Cd2Sn2As3P (Fmm2)

Cd2Sn2As3P was derived from CdSnAs2 (P-4m2) by replacing 25% of the As by P in an ordered pattern.

Method
VASP relaxed the cell in r2SCAN, with PBE PAW potentials (P, As, Cd, Sn_d), a 450 eV cutoff, Gaussian smearing of 0.1 eV. A copy was also relaxed with PBEsol (GPAW), the machine-learned potential SevenNet-0 and MS-PBEl (VASP).

Computing times, on virtual CPUs of a shared Intel Xeon server
Method | k-points | One run
r2SCAN (VASP) | 7×7×7 | not given
r2SCAN (GPAW) | 7×7×7 | 4.7 min on 8 CPUs
PBEsol (GPAW) | 7×7×7 | 2 min on 6 CPUs
MS-PBEl (VASP) | 7×7×7 | not given
HSE06 (VASP) | 6×6×6 | not given
SevenNet-0 | n/a | under 1 s on 1 CPU
One run is the wall time to compute the 8-atom cell from scratch, at fixed geometry with those k-points, plus any analysis of its bands, orbitals and charges, which differs between methods. HSE06 (VASP) takes its exact exchange from every second k-point along each axis.

The formation energy's elemental references include orthorhombic P. MS-PBEl is a meta-GGA “made simple”, meant for molecules on metals. The density of states is a broadened average over interpolated bands, and can be 20% or more from the value at the Fermi level itself.

Properties
Method | Formation energy (eV/atom) | Volume per atom (Å³) | Bulk modulus (GPa) | Density of states within 0.4 eV of E_F (states/eV per atom)
r2SCAN | −0.168 | 27.60 | n/a | 0.07
PBEsol | −0.070 | 27.07 | n/a | 0.11
SevenNet-0 | −0.136 | 28.48 | 47 | n/a
MS-PBEl | −0.090 | 28.01 | n/a | 0.09

It has no band gap in r2SCAN.

Stability
At 0 K, SevenNet-0 finds no imaginary vibration in a supercell of 64 atoms.

Structure
Orthorhombic, Fmm2 (No. 42), with a = 8.443 Å, b = 8.497 Å, c = 12.310 Å
P 4a (0, 0, 0.6227)
As 4a (0, 0, 0.1287), 8b (1/4, 1/4, 0.3752)
Cd 8c (0, 0.259, 0.2471)
Sn 8d (0.254, 0, 0.0019)